Tetragonal Sc2MoGa5 from first principles

The starting structure is a calculated one from the Alexandria database (agm003478936).

How was it computed?
We optimised the atoms and lattice with plane-wave r2SCAN in our DFT code, keeping the symmetry. For comparison we relaxed it with PBEsol (our DFT code).

Computing times, on virtual CPUs of a shared AMD EPYC server
Method | k-points | One run
r2SCAN (our DFT code) | 9×9×9 | 1.7 min on 1 CPU
r2SCAN (GPAW) | 9×9×9 | not given
PBEsol (our DFT code) | 9×9×9 | 66 s on 1 CPU
r2SCAN+rVV10 (our DFT code) | 9×9×9 | 60 s on 1 CPU
MS-PBEl (VASP) | 9×9×9 | not given
HSE06 (our DFT code) | 7×7×7 | 2.6 min on 6 CPUs
PBEsol+DMFT (w2dynamics) | 8×8×8 | not given
One run is the wall time to compute the 8-atom cell from scratch, at fixed geometry with those k-points, plus any analysis of its bands, orbitals and charges, which differs between methods. DMFT's k-points and times are for primitive cells, which can have fewer atoms, and one run covers its bands and all the iterations of its loop.

The resistivity is only the part that phonons cause in a perfect, ordered crystal, by the Boltzmann equation with harmonic phonons and no thermal expansion. In tests, half of 74 compounds measured 1.1 to 2 times r2SCAN's value, or 1.2 to 2.1 times PBEsol's, in part from their defects. A quarter measured more, carbides often several times as much, and a few about a third less than was computed. The mean over directions is the inverse of the mean conductivity, and is near a polycrystal's value.

Where are the atoms?
The crystal is tetragonal (I4mm). Its primitive cell in JSON:
{"lattice_angstrom": [[-3.0919, 3.0919, 3.4733], [3.0919, -3.0919, 3.4733], [3.0919, 3.0919, -3.4733]], "species": ["Sc", "Sc", "Ga", "Ga", "Ga", "Ga", "Ga", "Mo"], "fractional": [[0.5013, 0.0013, 0.5], [0.0013, 0.5013, 0.5], [0.5379, 0.5379, 0.0], [0.4568, 0.037, 0.0], [0.4568, 0.4568, 0.4199], [0.037, 0.4568, 0.0], [0.037, 0.037, 0.5801], [0.9102, 0.9102, 0.0]]}

What does the calculation predict?
Property | r2SCAN | PBEsol
Formation energy (eV/atom) | −0.437 | −0.446
Volume per atom (Å³) | 16.60 | 16.26
Resistivity from phonons at 300 K (mean over directions), in μΩ cm | n/a | 68.6
Bulk modulus (GPa) | n/a | 113

It has no band gap in r2SCAN, and the states at the Fermi level are mainly Sc d and Mo d. It has none in HSE06 either. Dynamical mean-field theory (PBEsol+DMFT in w2dynamics; U = 3.2 eV and J = 0.53 eV on Mo d) describes the paramagnet at 600 K. Such results depend on U and J. The paramagnet is a Fermi liquid. It has a mass enhancement of 1.0 and no large unscreened d moment.

What is known of its stability?
At 0 K, PBEsol finds no imaginary vibration in a supercell of 64 atoms, though the machine-learned potential PET-OMat-S finds a vibration that is very soft or unstable.